Crystal record: ZrPd3Hg4 (I4/mmm)

ZrPd3Hg4 was built from ZrHg (P4/mmm) by replacing 75% of the Zr by Pd in an ordered pattern.

We optimised the atoms and lattice with plane-wave r2SCAN in VASP, keeping the symmetry. We then ran the hybrid HSE06 (VASP) on the result. For comparison we relaxed it with PBEsol (VASP) and the machine-learned potential MACE-MPA-0.

Computing times, on virtual CPUs of a shared Intel Xeon server
Method | k-points | One run
r2SCAN (VASP) | 8×8×8 | 4 min on 2 CPUs
PBEsol (VASP) | 8×8×8 | 2.7 min on 1 CPU
rSCAN (VASP) | 8×8×8 | 5.8 min on 2 CPUs
HSE06 (VASP) | 6×6×6 | 16 min on 16 CPUs
MACE-MPA-0 | n/a | under 1 s on 1 CPU
One run is the wall time to compute the 8-atom cell from scratch, at fixed geometry with those k-points, plus any analysis of its bands, orbitals and charges, which differs between methods. HSE06 (VASP) takes its exact exchange from every second k-point along each axis.

A machine-learned potential finds that this structure, once disturbed, distorts and gains at least 70 meV per atom. HSE06 tends to make a metal's bands too wide and its moments too large, so a GGA is often nearer to measurement. The density of states is a broadened average over interpolated bands, and can be 20% or more from the value at the Fermi level itself.

The crystal is tetragonal (I4/mmm). Its primitive cell in extended XYZ format, in Å:
8
Lattice="2.9722 2.9722 4.2835 -2.9722 2.9722 -4.2835 -2.9722 2.9722 4.2835" pbc="T T T"
Pd 0 0 0
Pd -2.972 2.972 0
Pd 0 2.972 4.283
Zr 0 2.972 0
Hg 1.486 1.486 2.142
Hg -1.486 4.458 2.142
Hg -1.486 1.486 2.142
Hg -1.486 1.486 -2.142

At 0 K, PBEsol finds a vibration that is very soft or unstable.

Property | r2SCAN | HSE06 | PBEsol | MACE-MPA-0
Formation energy (eV/atom) | −0.074 | n/a | −0.121 | −0.092
Volume per atom (Å³) | 18.92 | n/a | 18.27 | 19.18
Bulk modulus (GPa) | 114 | n/a | 127 | 99
Density of states within 0.4 eV of E_F (states/eV per atom) | 0.77 | 0.59 | 0.82 | n/a
Shear modulus (GPa) | 22 | n/a | 25 | 24
Debye temperature from elasticity (K) | 162 | n/a | 172 | 170

It has no band gap in r2SCAN, and the states at the Fermi level are mainly Pd d and Zr d. It has none in HSE06 either.